Relaxed structures: CrSe

Films of CrSe with (11-20) faces were cut to different thicknesses. Each has the bulk's composition, and bare surfaces. The in-plane lattice was held at the bulk's, and all atoms relaxed.

The (11-20) surface of CrSe (P63/mmc), 3.7 Å film, spin-polarized, not the ground state, relaxed in PBEsol (VASP):
8
Lattice="5.7846 0 0 0 6.3643 0 0 0 14.8423" pbc="T T F"
Se 4.338 1.591 6.263
Se 1.446 4.773 6.263
Cr 0 0 7.421
Cr 2.892 0 7.421
Cr 0 3.182 7.421
Cr 2.892 3.182 7.421
Se 1.446 1.591 8.58
Se 4.338 4.773 8.58

The (11-20) surface of CrSe (P63/mmc), 5.5 Å film, spin-polarized, not the ground state, relaxed in PBEsol (VASP):
12
Lattice="5.7846 0 0 0 6.3643 0 0 0 16.6846" pbc="T T F"
Se 4.338 1.153 6.463
Se 1.446 5.211 6.463
Cr 0 3.182 6.731
Cr 2.892 3.182 6.731
Cr 0 0 8.342
Cr 2.892 0 8.342
Se 1.446 2.023 8.342
Se 4.338 4.341 8.342
Cr 0 3.182 9.953
Cr 2.892 3.182 9.953
Se 4.338 1.153 10.221
Se 1.446 5.211 10.221

The (11-20) surface of CrSe (P63/mmc), 7.4 Å film, spin-polarized, not the ground state, relaxed in PBEsol (VASP):
16
Lattice="5.7846 0 0 0 6.3643 0 0 0 18.5268" pbc="T T F"
Se 4.338 1.211 6.373
Se 1.446 5.153 6.373
Cr 0 3.182 6.849
Cr 2.892 3.182 6.849
Cr 0 0 8.119
Cr 2.892 0 8.119
Se 1.446 2.051 8.488
Se 4.338 4.313 8.488
Se 4.338 1.131 10.039
Se 1.446 5.233 10.039
Cr 0 3.182 10.408
Cr 2.892 3.182 10.408
Cr 0 0 11.677
Cr 2.892 0 11.677
Se 1.446 1.971 12.154
Se 4.338 4.393 12.154
